Crystal record: LaY3Al8 (P-4m2)

This crystal was built from YAl2 (Fd-3m) by replacing 25% of the Y by La in an ordered pattern.

How was it computed?
VASP relaxed the cell in PBE, with PBE PAW potentials (Al, Y_sv, La), a 450 eV cutoff, Gaussian smearing of 0.1 eV. A copy was also relaxed with the machine-learned potential PET-OMAD-S.

Computing times, on virtual CPUs of a shared server
Method | k-points | One run
PBE (VASP) | 5×5×4 | 2.6 min on 1 CPU
PET-OMAD-S | n/a | under 1 s on 1 CPU
One run is the wall time to compute the 12-atom cell from scratch, at fixed geometry with those k-points, plus any analysis of its bands, orbitals and charges, which differs between methods.

The density of states is a broadened average over interpolated bands, and can be 20% or more from the value at the Fermi level itself.

What does the calculation predict?
Property | Method and value
Formation energy (eV/atom) | PBE gives −0.517, PET-OMAD-S gives −0.507
Volume per atom (Å³) | PBE gives 20.91, PET-OMAD-S gives 20.24
Bulk modulus (GPa) | PET-OMAD-S gives 72
Density of states within 0.4 eV of E_F (states/eV per atom) | PBE gives 0.54

It has no band gap in PBE.

What is known of its stability?
At 0 K, PET-OMAD-S finds no imaginary vibration in a supercell of 48 atoms. Its PBE energy of mixing from YAl2 and LaAl2 in the Fd-3m structure is +13 meV/atom.

Where are the atoms?
The crystal is tetragonal (P-4m2). Its primitive cell in fractional coordinates:
a, b, c = 5.616, 5.616, 7.954 Å; α, β, γ = 90°, 90°, 90°
Al 0 0.7472 0.6209
Al 0.5 0.2525 0.1287
Al 0 0.2528 0.6209
Al 0.5 0.7475 0.1287
Al 0.2475 0 0.3713
Al 0.7528 0.5 0.8791
Al 0.7525 0 0.3713
Al 0.2472 0.5 0.8791
La 0.5 0 0.75
Y 0 0.5 0.25
Y 0 0 0.0015
Y 0.5 0.5 0.4985